Relaxed structures: PtIn2

The outermost plane of In on both faces of a (101) film of PtIn2 was replaced by Al, Ga or Cd. The film has 15 atoms in its cell. They relaxed, at the in-plane lattice that an earlier step gave it.

A (101) film of PtIn2, about 11 Å thick, relaxed in PBEsol:
15
Lattice="5.4249 0 0 -1.4019 5.2407 0 0 0 22.2287" pbc="T T F"
In 0.309 2.344 6.481
In 3.301 0.183 7.103
Pt -0.804 4.923 7.061
In 3.339 2.95 8.553
Pt 0.676 3.676 9.034
In 0.688 0.9 9.457
In 3.54 0.148 10.725
Pt 2.148 2.609 11.114
In -0.589 3.318 11.504
In 0.874 0.757 12.772
Pt 3.559 1.463 13.195
In 2.17 3.848 13.676
In -0.493 3.096 15.126
Pt 5.146 0.355 15.168
In 2.367 0.764 15.748

A (101) film of PtIn2, about 11 Å thick, relaxed in r2SCAN:
15
Lattice="5.4249 0 0 -1.4019 5.2407 0 0 0 22.2287" pbc="T T F"
In 0.26 2.374 6.388
In 3.271 0.189 7.02
Pt -0.828 4.957 7.01
In 3.326 2.976 8.52
Pt 0.664 3.688 9.01
In 0.678 0.912 9.423
In 3.535 0.145 10.73
Pt 2.142 2.601 11.114
In -0.591 3.312 11.499
In 0.889 0.75 12.806
Pt 3.574 1.454 13.219
In 2.199 3.842 13.709
Pt 5.186 0.341 15.219
In -0.48 3.068 15.209
In 2.409 0.724 15.841

A (101) film of PtIn2, about 11 Å thick, with Al for the outermost In, relaxed in PBEsol:
15
Lattice="5.4249 0 0 -1.4019 5.2407 0 0 0 22.2666" pbc="T T F"
Al 0.305 2.219 6.943
In 3.327 0.21 7.055
Pt -0.774 5.002 7.108
In 3.336 2.96 8.524
Pt 0.71 3.613 8.985
In 0.726 0.836 9.563
In 3.54 0.163 10.747
Pt 2.175 2.644 11.133
In -0.574 3.321 11.52
In 0.803 0.777 12.703
Pt 3.49 1.479 13.282
In 2.18 3.848 13.743
Pt 5.215 0.404 15.159
In -0.474 3.128 15.211
Al 2.247 0.728 15.324

A (101) film of PtIn2, about 11 Å thick, with Al for the outermost In, relaxed in r2SCAN:
15
Lattice="5.4249 0 0 -1.4019 5.2407 0 0 0 22.2666" pbc="T T F"
In 3.291 0.221 6.942
Al 0.223 2.235 6.921
Pt -0.802 5.041 7.061
In 3.309 2.997 8.485
Pt 0.697 3.623 8.95
In 0.733 0.845 9.54
In 3.54 0.172 10.753
Pt 2.181 2.653 11.133
In -0.566 3.324 11.514
In 0.81 0.786 12.726
Pt 3.503 1.469 13.316
In 2.223 3.831 13.782
Pt 5.259 0.388 15.206
Al 2.284 0.653 15.345
In -0.454 3.096 15.324

A (101) film of PtIn2, about 11 Å thick, with Ga for the outermost In, relaxed in PBEsol:
15
Lattice="5.4249 0 0 -1.4019 5.2407 0 0 0 22.2666" pbc="T T F"
Ga 0.404 2.236 6.826
In 3.343 0.209 7.128
Pt -0.769 4.981 7.123
In 3.355 2.942 8.542
Pt 0.695 3.613 9.002
In 0.693 0.844 9.554
In 3.528 0.139 10.748
Pt 2.154 2.617 11.133
In -0.595 3.304 11.519
In 0.819 0.747 12.712
Pt 3.494 1.465 13.265
In 2.158 3.861 13.725
Pt 5.193 0.404 15.143
In -0.48 3.143 15.139
Ga 2.239 0.828 15.441

A (101) film of PtIn2, about 11 Å thick, with Ga for the outermost In, relaxed in r2SCAN:
15
Lattice="5.4249 0 0 -1.4019 5.2407 0 0 0 22.2666" pbc="T T F"
Ga 0.369 2.257 6.781
In 3.321 0.223 7.042
Pt -0.786 5.015 7.08
In 3.339 2.965 8.509
Pt 0.684 3.616 8.97
In 0.686 0.846 9.535
In 3.522 0.135 10.754
Pt 2.15 2.611 11.133
In -0.598 3.297 11.513
In 0.823 0.741 12.732
Pt 3.5 1.455 13.297
In 2.184 3.851 13.758
Pt 5.23 0.397 15.186
In -0.46 3.125 15.225
Ga 2.268 0.799 15.486

A (101) film of PtIn2, about 11 Å thick, with Cd for the outermost In, relaxed in PBEsol:
15
Lattice="5.4249 0 0 -1.4019 5.2407 0 0 0 22.2666" pbc="T T F"
Cd 0.321 2.321 6.583
In 3.29 0.113 6.982
Pt -0.814 4.915 7.088
In 3.341 2.957 8.552
Pt 0.681 3.695 9.056
In 0.706 0.919 9.469
In 3.557 0.166 10.727
Pt 2.163 2.628 11.133
In -0.576 3.339 11.54
In 0.887 0.779 12.797
Pt 3.576 1.472 13.211
In 2.176 3.851 13.715
Pt 5.141 0.343 15.178
In -0.559 3.067 15.284
Cd 2.342 0.77 15.684

A (101) film of PtIn2, about 11 Å thick, with Cd for the outermost In, relaxed in r2SCAN:
15
Lattice="5.4249 0 0 -1.4019 5.2407 0 0 0 22.2666" pbc="T T F"
Cd 0.277 2.352 6.49
In 3.259 0.081 6.856
Pt -0.839 4.948 7.032
In 3.333 3.009 8.539
Pt 0.667 3.703 9.031
In 0.698 0.93 9.432
In 3.549 0.171 10.723
Pt 2.159 2.623 11.133
In -0.57 3.333 11.543
In 0.901 0.775 12.835
Pt 3.588 1.461 13.236
In 2.228 3.857 13.728
Pt 5.18 0.328 15.235
In -0.582 3.028 15.411
Cd 2.383 0.735 15.776
